Relaxed structures: ZrO2

The crystal structure of ZrO2 was changed from Pbcn to rutile, anatase or fluorite. The composition was held, and the atoms and the lattice relaxed within each structure's symmetry.

ZrO2 (Pbcn), relaxed in HSE06 (VASP):
{"group": "Pbcn", "cell": {"a": 4.965, "b": 5.728, "c": 5.234}, "sites": [["O", "8d", 0.2246, 0.1044, 0.075], ["Zr", "4c", 0, 0.1836, 0.75]]}

ZrO2 (Pbcn), relaxed in N12 (VASP):
{"group": "Pbcn", "cell": {"a": 4.944, "b": 5.695, "c": 5.19}, "sites": [["O", "8d", 0.2249, 0.104, 0.074], ["Zr", "4c", 0, 0.1869, 0.75]]}

ZrO2 (P42/mnm), relaxed in HSE06 (VASP):
{"group": "P4_2/mnm", "cell": {"a": 4.857, "c": 3.249}, "sites": [["O", "4f", 0.1939, 0.8061, 0.5], ["Zr", "2a", 0, 0, 0]]}

ZrO2 (P42/mnm), relaxed in N12 (VASP):
{"group": "P4_2/mnm", "cell": {"a": 4.831, "c": 3.229}, "sites": [["O", "4f", 0.1941, 0.8059, 0.5], ["Zr", "2a", 0, 0, 0]]}

ZrO2 (I41/amd), relaxed in HSE06 (VASP):
{"group": "I4_1/amd", "origin": 2, "cell": {"a": 4.002, "c": 10.686}, "sites": [["O", "8e", 0, 0.25, 0.0758], ["Zr", "4a", 0, 0.25, 0.875]]}

ZrO2 (I41/amd), relaxed in N12 (VASP):
{"group": "I4_1/amd", "origin": 2, "cell": {"a": 3.972, "c": 10.672}, "sites": [["O", "8e", 0, 0.25, 0.0754], ["Zr", "4a", 0, 0.25, 0.875]]}

ZrO2 (Fm-3m), unstable to distortion according to a learned potential, relaxed in HSE06 (VASP):
{"group": "Fm-3m", "cell": {"a": 5.072}, "sites": [["O", "8c", 0.25, 0.25, 0.25], ["Zr", "4a", 0, 0, 0]]}

ZrO2 (Fm-3m), unstable to distortion according to a learned potential, relaxed in N12 (VASP):
{"group": "Fm-3m", "cell": {"a": 5.047}, "sites": [["O", "8c", 0.25, 0.25, 0.25], ["Zr", "4a", 0, 0, 0]]}
